Computed properties of TiNi3Al8 (C222)

This crystal was modelled from TiCu3Al8 (C222; itself made from Al2Cu by substitution) by replacing Cu by Ni.

VASP relaxed the cell in PBEsol, with PBE PAW potentials (Al, Ti_sv, Ni), a 500 eV cutoff, Gaussian smearing of 0.1 eV. A copy was also relaxed with the machine-learned potential PET-OMat-S.

Computing times, on virtual CPUs of a shared server
Method | k-points | One run
PBEsol (VASP) | 7×7×4 | 4.5 min on 2 CPUs
PET-OMat-S | n/a | under 1 s on 1 CPU
One run is the wall time to compute the 12-atom cell from scratch, at fixed geometry with those k-points, plus any analysis of its bands, orbitals and charges, which differs between methods.

A machine-learned potential finds that this structure, once disturbed, distorts and gains at least 80 meV per atom. The density of states is a broadened average over interpolated bands, and can be 20% or more from the value at the Fermi level itself. The properties listed below are for a state with no moment on Ni.

The crystal is orthorhombic (C222). Its primitive cell in POSCAR format:
TiNi3Al8
1.0
2.5121 -4.258 0
2.5121 4.258 0
0 0 8.3512
Al Ti Ni
8 1 3
Direct
0.6807 0.835 0.7601
0 0.5 0.5727
0 0.5 0.9291
0.3193 0.165 0.7601
0.165 0.3193 0.2399
0.5 0 0.0709
0.5 0 0.4273
0.835 0.6807 0.2399
0.5 0.5 0.5
0.5 0.5 0
0 0 0
0 0 0.5

Property | Method and value
Formation energy (eV/atom) | PBEsol gives −0.277, PET-OMat-S gives −0.265
Volume per atom (Å³) | PBEsol gives 14.89, PET-OMat-S gives 15.49
Density of states within 0.4 eV of E_F (states/eV per atom) | PBEsol gives 0.54

It has no band gap in PBEsol, and the states at the Fermi level are mainly Ni d and Ti d. The force field EAM disagrees on the volume per atom, giving 16.66 Å³.

At 0 K, PET-OMat-S finds it unstable, with imaginary vibration at the zone centre (down to 44i cm⁻¹).